Relaxed structures: CeRh2B2C

Films of CeRh2B2C with (100) faces were cut to different thicknesses. Each has the bulk's composition, and bare surfaces. The in-plane lattice was held at the bulk's, and all atoms relaxed.

CeRh2B2C (I4/mmm), relaxed in r2SCAN (VASP):
{"group": "I4/mmm", "cell": {"a": 3.837, "c": 10.169}, "sites": [["B", "4e", 0, 0, 0.352], ["C", "2b", 0, 0, 0.5], ["Ce", "2a", 0, 0, 0], ["Rh", "4d", 0, 0.5, 0.25]]}

CeRh2B2C (I4/mmm), relaxed in PBEsol (GPAW):
{"group": "I4/mmm", "cell": {"a": 3.803, "c": 10.186}, "sites": [["B", "4e", 0, 0, 0.3524], ["C", "2b", 0, 0, 0.5], ["Ce", "2a", 0, 0, 0], ["Rh", "4d", 0, 0.5, 0.25]]}

The (100) surface of CeRh2B2C (I4/mmm), 3.8 Å film, relaxed in r2SCAN (VASP):
12
Lattice="10.1693 0 0 0 3.8372 0 0 0 14.9012" pbc="T T F"
Rh 2.421 0 6.492
Rh 7.748 0 6.492
C 0 1.919 6.591
B 1.492 1.919 6.641
B 8.678 1.919 6.641
Ce 5.085 1.919 6.843
Ce 0 0 8.059
B 3.593 0 8.261
C 5.085 0 8.31
B 6.576 0 8.261
Rh 2.663 1.919 8.409
Rh 7.506 1.919 8.409

The (100) surface of CeRh2B2C (I4/mmm), 3.8 Å film, relaxed in PBEsol (GPAW):
12
Lattice="10.186 0 0 0 3.8026 0 0 0 14.9012" pbc="T T F"
Rh 2.438 0 6.492
Rh 7.748 0 6.492
C 0 1.901 6.575
B 1.494 1.901 6.644
B 8.692 1.901 6.644
Ce 5.093 1.901 6.857
Ce 0 0 8.044
B 3.599 0 8.257
C 5.093 0 8.326
B 6.587 0 8.257
Rh 2.655 1.901 8.409
Rh 7.531 1.901 8.409

The (100) surface of CeRh2B2C (I4/mmm), 5.7 Å film, relaxed in r2SCAN (VASP):
18
Lattice="10.1693 0 0 0 3.8372 0 0 0 16.8024" pbc="T T F"
Rh 2.485 0 6.504
Rh 7.684 0 6.504
C 0 1.919 6.527
B 1.46 1.919 6.584
B 8.709 1.919 6.584
Ce 5.085 1.919 6.691
Ce 0 0 8.401
B 3.556 0 8.401
C 5.085 0 8.401
B 6.614 0 8.401
Rh 2.572 1.919 8.401
Rh 7.597 1.919 8.401
Ce 5.085 1.919 10.112
B 1.46 1.919 10.218
B 8.709 1.919 10.218
Rh 2.485 0 10.299
Rh 7.684 0 10.299
C 0 1.919 10.275

The (100) surface of CeRh2B2C (I4/mmm), 5.7 Å film, relaxed in PBEsol (GPAW):
18
Lattice="10.186 0 0 0 3.8026 0 0 0 16.8024" pbc="T T F"
Rh 2.499 0 6.512
Rh 7.687 0 6.512
C 0 1.901 6.543
B 1.463 1.901 6.6
B 8.723 1.901 6.6
Ce 5.093 1.901 6.71
Ce 0 0 8.401
B 3.565 0 8.401
C 5.093 0 8.401
B 6.621 0 8.401
Rh 2.577 1.901 8.401
Rh 7.609 1.901 8.401
Ce 5.093 1.901 10.092
B 1.463 1.901 10.203
B 8.723 1.901 10.203
Rh 2.499 0 10.291
Rh 7.687 0 10.291
C 0 1.901 10.26

The (100) surface of CeRh2B2C (I4/mmm), 7.6 Å film, relaxed in r2SCAN (VASP):
24
Lattice="10.1693 0 0 0 3.8372 0 0 0 18.7036" pbc="T T F"
Rh 2.475 0 6.494
Rh 7.695 0 6.494
C 0 1.919 6.497
B 1.468 1.919 6.563
B 8.701 1.919 6.563
Ce 5.085 1.919 6.798
Ce 0 0 8.226
B 3.57 0 8.351
C 5.085 0 8.422
B 6.6 0 8.351
Rh 2.549 1.919 8.406
Rh 7.62 1.919 8.406
Rh 2.535 0 10.297
Rh 7.634 0 10.297
C 0 1.919 10.282
B 1.515 1.919 10.353
B 8.654 1.919 10.353
Ce 5.085 1.919 10.477
Ce 0 0 11.905
B 3.617 0 12.141
B 6.553 0 12.141
C 5.085 0 12.207
Rh 2.61 1.919 12.209
Rh 7.559 1.919 12.209

The (100) surface of CeRh2B2C (I4/mmm), 7.6 Å film, relaxed in PBEsol (GPAW):
24
Lattice="10.186 0 0 0 3.8026 0 0 0 18.7036" pbc="T T F"
Rh 2.491 0 6.506
Rh 7.695 0 6.506
C 0 1.901 6.508
B 1.471 1.901 6.582
B 8.715 1.901 6.582
Ce 5.093 1.901 6.835
Ce 0 0 8.232
B 3.579 0 8.361
B 6.607 0 8.361
Rh 2.553 1.901 8.411
Rh 7.633 1.901 8.411
C 5.093 0 8.459
C 0 1.901 10.245
Rh 2.54 0 10.292
Rh 7.646 0 10.292
B 1.514 1.901 10.342
B 8.672 1.901 10.342
Ce 5.093 1.901 10.471
Ce 0 0 11.869
B 3.622 0 12.121
B 6.564 0 12.121
C 5.093 0 12.196
Rh 2.602 1.901 12.198
Rh 7.584 1.901 12.198
